Tetragonal V2FeNi3 from first principles

V2FeNi3 was modelled from Mn2FeNi3 (P4/mmm; itself made from NiMn by substitution) by replacing Mn by V.

VASP relaxed the cell in PBEsol, with PBE PAW potentials (V_sv, Fe, Ni), a 500 eV cutoff, Gaussian smearing of 0.1 eV. That geometry also served for the hybrid HSE06 (our DFT code).

Computing times, on virtual CPUs of a shared AMD EPYC server
Method | k-points | One run
PBEsol (VASP) | 16×16×4 | not given
r2SCAN (GPAW) | 16×16×4 | 6 min on 8 CPUs
HSE06 (our DFT code) | 13×13×3 | not given
PBEsol+DMFT (w2dynamics) | 22×22×6 | not given
One run is the wall time to compute the 6-atom cell from scratch, at fixed geometry with those k-points, plus any analysis of its bands, orbitals and charges, which differs between methods. DMFT's k-points and times are for primitive cells, which can have fewer atoms, and one run covers its bands and all the iterations of its loop.

The anisotropy is the energy with the spins across an axis, as a mean over such directions, less that with them along it. Here that axis is the crystal's main axis of symmetry. It is the spin-orbit part alone, with no dipolar or shape energy, for a perfectly ordered crystal at 0 K, from the magnetic force theorem on a finer k-mesh than the one listed (in the first method, 26×26×6). In tests on 17 metals, PBEsol gave the measured sign for 16, but came within a factor of two for only 10. HSE06 tends to make a metal's bands too wide and its moments too large, so a GGA is often nearer to measurement. Bulk V2FeNi3 was computed with parallel spins. At its relaxed geometry under PBEsol, the lower of two antiparallel starts ends within 15 meV per magnetic atom, so the true order is left open.

data_V2FeNi3
_symmetry_space_group_name_H-M 'P4/mmm'
_symmetry_Int_Tables_number 123
_cell_length_a 2.48
_cell_length_b 2.48
_cell_length_c 10.907
_cell_angle_alpha 90
_cell_angle_beta 90
_cell_angle_gamma 90
loop_
_atom_site_label
_atom_site_fract_x
_atom_site_fract_y
_atom_site_fract_z
V1 0 0 0.3307
Fe1 0 0 0
Ni1 0.5 0.5 0.1617
Ni2 0.5 0.5 0.5

At 0 K, PBEsol in our DFT code finds no imaginary vibration at the zone centre.

Property | PBEsol | HSE06
Formation energy (eV/atom) | −0.149 | n/a
Spin moment per atom (μB) | 0.51 | 0.60
Volume per atom (Å³) | 11.18 | n/a
Magnetocrystalline anisotropy (positive for an easy axis), in meV/atom | 0.024 | n/a

It has no band gap in PBEsol, and the states at the Fermi level are mainly V d and Ni d. It has none in HSE06 either. r2SCAN in our DFT code has no result, as it relaxes the parent to another structure. The machine-learned potential PET-OMat-S has no result, as it relaxes the parent to another structure. Dynamical mean-field theory (PBEsol+DMFT in w2dynamics; U = 6.6 eV and J = 0.82 eV on Fe d; U = 8.5 eV and J = 0.93 eV on Ni d; U = 4.9 eV and J = 0.64 eV on V d) describes the paramagnet at 600 K. Such results depend on U and J. The paramagnet is a bad metal, in which d electrons of Fe scatter too strongly to form quasiparticles, so it has no mass enhancement. It has unscreened d moments of up to 2.1 μB.